Relaxed structures: SrPd2Ge2

One point defect at a time was put into SrPd2Ge2: Ge vacancy; Pd-on-Ge antisite; Pd vacancy. The perfect cell has 25 atoms. Its lattice was held, and the atoms relaxed.

SrPd2Ge2 (I4/mmm), relaxed in PBE (Quantum ESPRESSO):
{"group": "I4/mmm", "cell": {"a": 4.451, "c": 10.326}, "sites": [["Ge", "4e", 0, 0, 0.3698], ["Pd", "4d", 0, 0.5, 0.25], ["Sr", "2a", 0, 0, 0]]}

A neutral Ge vacancy in SrPd2Ge2 (I4/mmm), 25-atom cell, relaxed in PBE (Quantum ESPRESSO):
{"group": "I4", "cell": {"a": 9.953, "c": 10.326}, "sites": [["Ge", "2a", 0, 0, 0.3658], ["Ge", "8c", 0.0915, 0.2975, 0.1225], ["Ge", "8c", 0.1008, 0.299, 0.867], ["Pd", "4b", 0, 0.5, 0.2476], ["Pd", "8c", 0.1021, 0.8037, 0.2456], ["Pd", "8c", 0.1126, 0.7721, 0.7631], ["Sr", "2a", 0, 0, 0.9886], ["Sr", "8c", 0.0935, 0.2899, 0.5069]]}

A neutral Pd-on-Ge antisite in SrPd2Ge2 (I4/mmm), 25-atom cell, relaxed in PBE (Quantum ESPRESSO):
{"group": "I4", "cell": {"a": 9.953, "c": 10.326}, "sites": [["Ge", "2a", 0, 0, 0.3678], ["Ge", "8c", 0.097, 0.3002, 0.1281], ["Ge", "8c", 0.1005, 0.3004, 0.8701], ["Pd", "2a", 0, 0, 0.603], ["Pd", "4b", 0, 0.5, 0.2508], ["Pd", "8c", 0.1015, 0.8008, 0.2471], ["Pd", "8c", 0.1053, 0.7879, 0.7581], ["Sr", "2a", 0, 0, 0.9957], ["Sr", "8c", 0.0963, 0.2923, 0.5045]]}

A neutral Pd vacancy in SrPd2Ge2 (I4/mmm), 25-atom cell, relaxed in PBE (Quantum ESPRESSO):
{"group": "I-4", "cell": {"a": 9.953, "c": 10.326}, "sites": [["Ge", "4e", 0, 0, 0.3706], ["Ge", "8g", 0.0953, 0.3032, 0.1409], ["Ge", "8g", 0.0978, 0.3028, 0.875], ["Pd", "2d", 0, 0.5, 0.75], ["Pd", "8g", 0.0995, 0.7985, 0.7498], ["Pd", "8g", 0.1068, 0.8036, 0.2509], ["Sr", "2a", 0, 0, 0], ["Sr", "8g", 0.099, 0.3032, 0.4947]]}
